Crystal record: ZrTaIr2Si2 (Pmc21)

ZrTaIr2Si2 was built from TiTaIr2Si2 (Pmc21; itself made from TiIrSi by substitution) by replacing Ti by Zr.

PBE: plane-wave DFT (VASP), gave the structure
PET-OMat-S: machine-learned potential, relaxed for itself

Computing times, on virtual CPUs of a shared server
Method | k-points | One run
PBE (VASP) | 9×5×5 | 3.7 min on 2 CPUs
r2SCAN (VASP) | 9×5×5 | 3.3 min on 4 CPUs
PET-OMat-S | n/a | under 1 s on 1 CPU
One run is the wall time to compute the 12-atom cell from scratch, at fixed geometry with those k-points, plus any analysis of its bands, orbitals and charges, which differs between methods.

The density of states is a broadened average over interpolated bands, and can be 20% or more from the value at the Fermi level itself.

Formation energy (eV/atom): PBE gives −0.965, PET-OMat-S gives −0.970
Volume per atom (Å³): PBE gives 15.55, PET-OMat-S gives 15.54
Bulk modulus (GPa): PET-OMat-S gives 224
Density of states within 0.4 eV of E_F (states/eV per atom): PBE gives 0.47

It has no band gap in PBE, and the states at the Fermi level are mainly Ir d, Ta d and Zr d.

At 0 K, PET-OMat-S finds no imaginary vibration in a supercell of 48 atoms.

The crystal is orthorhombic (Pmc21). Its primitive cell in extended XYZ format, in Å:
12
Lattice="3.8948 0 0 0 7.383 0 0 0 6.4906" pbc="T T T"
Si 1.947 2.772 1.473
Si 1.947 4.611 4.718
Si 0 0.986 5.007
Si 0 6.397 1.761
Zr 1.947 6.841 6.348
Zr 1.947 0.542 3.103
Ta 0 4.221 0.136
Ta 0 3.162 3.381
Ir 1.947 2.342 5.533
Ir 1.947 5.041 2.287
Ir 0 1.408 0.975
Ir 0 5.975 4.22